Hexagonal Ti4AuSnC2 from first principles

Ti4AuSnC2 was built from V4AuSnC2 (P-6m2) by replacing V by Ti.

How was it computed?
Structure relaxed by r2SCAN in our DFT code. Relaxed separately: the hybrid HSE06 (our DFT code).

Computing times, on virtual CPUs of a shared AMD EPYC server
Method | k-points | One run
r2SCAN (our DFT code) | 16×16×3 | 50 s on 1 CPU
MS-B86bl (VASP) | 16×16×3 | not given
r2SCAN+SOC (our DFT code) | 16×16×3 | 84 s on 2 CPUs
HSE06 (our DFT code) | 13×13×3 | 35 s on 8 CPUs
PBEsol+DMFT (w2dynamics) | 16×16×4 | not given
One run is the wall time to compute the 8-atom cell from scratch, at fixed geometry with those k-points, plus any analysis of its bands, orbitals and charges, which differs between methods. DMFT's k-points and times are for primitive cells, which can have fewer atoms, and one run covers its bands and all the iterations of its loop.

The formation energy's elemental references include diamond-cubic C. The resistivity is only the part that phonons cause in a perfect, ordered crystal, by the Boltzmann equation with harmonic phonons and no thermal expansion. In tests, half of 74 compounds measured 1.1 to 2 times r2SCAN's value, or 1.2 to 2.1 times PBEsol's, in part from their defects. A quarter measured more, carbides often several times as much, and a few about a third less than was computed. Spin-orbit coupling is left out, and can matter with Au: in tests with Ta, W, Re, Ir and Pt, leaving it out put the resistivity 4 to 36% low. The mean over directions is the inverse of the mean conductivity, and is near a polycrystal's value. HSE06 tends to make a metal's bands too wide and its moments too large, so a GGA is often nearer to measurement.

Where are the atoms?
data_Ti4AuSnC2
_symmetry_space_group_name_H-M 'P-6m2'
_symmetry_Int_Tables_number 187
_cell_length_a 3.114
_cell_length_b 3.114
_cell_length_c 13.677
_cell_angle_alpha 90
_cell_angle_beta 90
_cell_angle_gamma 120
loop_
_atom_site_label
_atom_site_fract_x
_atom_site_fract_y
_atom_site_fract_z
C1 0.3333 0.6667 0.2462
Ti1 0.6667 0.3333 0.3291
Ti2 0 0 0.1626
Sn1 0 0 0.5
Au1 0.6667 0.3333 0

What does the calculation predict?
Method | Formation energy (eV/atom) | Volume per atom (Å³) | Resistivity from phonons at 300 K (mean over directions), in μΩ cm
r2SCAN | −0.802 | 14.36 | 49.1
HSE06 | −0.796 | 14.18 | n/a

It has no band gap in r2SCAN, and the states at the Fermi level are mainly Ti d. It has none in HSE06 either. Dynamical mean-field theory (PBEsol+DMFT in w2dynamics; U = 3.7 eV and J = 0.57 eV on Ti d) describes the paramagnet at 600 K. Such results depend on U and J. The paramagnet is a Fermi liquid. It has a mass enhancement of 1.1 and no large unscreened d moment.

What is known of its stability?
At 0 K, r2SCAN finds no imaginary vibration in a supercell of 400 atoms.